Relaxed structures: V3Pd7

In V3Pd7, the spins of the V atoms were started parallel, alternating in sign from one plane of V to the next, or absent. The atoms, the lattice and the sizes of the moments relaxed in each state.

V3Pd7 (C2/m), spins ferromagnetic, relaxed in PBEsol (VASP):
{"group": "C2/m", "cell": {"a": 13.79, "b": 3.83, "c": 5.414, "beta": 101.08}, "sites": [["Pd", "2c", 0, 0, 0.5], ["Pd", "4i", 0.0971, 0.5, 0.8034], ["Pd", "4i", 0.1031, 0.5, 0.3068], ["Pd", "4i", 0.2, 0, 0.1095], ["V", "2a", 0, 0, 0], ["V", "4i", 0.202, 0, 0.6066]]}

V3Pd7 (C2/m), spins alternating (010) planes, relaxed in r2SCAN (VASP):
{"group": "C2/m", "cell": {"a": 14.036, "b": 3.878, "c": 5.488, "beta": 101.44}, "sites": [["Pd", "2c", 0, 0, 0.5], ["Pd", "4i", 0.0967, 0.5, 0.8072], ["Pd", "4i", 0.1045, 0.5, 0.3112], ["Pd", "4i", 0.2007, 0, 0.1104], ["V", "2a", 0, 0, 0], ["V", "4i", 0.1982, 0, 0.6067]]}

V3Pd7 (C2/m), spins alternating (010) planes, relaxed in PBEsol (VASP):
{"group": "C2/m", "cell": {"a": 13.786, "b": 3.81, "c": 5.416, "beta": 100.7}, "sites": [["Pd", "2c", 0, 0, 0.5], ["Pd", "4i", 0.0973, 0.5, 0.8025], ["Pd", "4i", 0.1028, 0.5, 0.3064], ["Pd", "4i", 0.1999, 0, 0.1087], ["V", "2a", 0, 0, 0], ["V", "4i", 0.204, 0, 0.6013]]}

V3Pd7 (C2/m), no spin, relaxed in r2SCAN (VASP):
{"group": "C2/m", "cell": {"a": 13.897, "b": 3.827, "c": 5.465, "beta": 100.43}, "sites": [["Pd", "2c", 0, 0, 0.5], ["Pd", "4i", 0.0971, 0.5, 0.8027], ["Pd", "4i", 0.1021, 0.5, 0.3056], ["Pd", "4i", 0.1996, 0, 0.1079], ["V", "2a", 0, 0, 0], ["V", "4i", 0.2054, 0, 0.5986]]}

V3Pd7 (C2/m), no spin, relaxed in PBEsol (VASP):
{"group": "C2/m", "cell": {"a": 13.786, "b": 3.803, "c": 5.415, "beta": 100.6}, "sites": [["Pd", "2c", 0, 0, 0.5], ["Pd", "4i", 0.0972, 0.5, 0.8023], ["Pd", "4i", 0.1023, 0.5, 0.3055], ["Pd", "4i", 0.1997, 0, 0.1082], ["V", "2a", 0, 0, 0], ["V", "4i", 0.2048, 0, 0.6005]]}
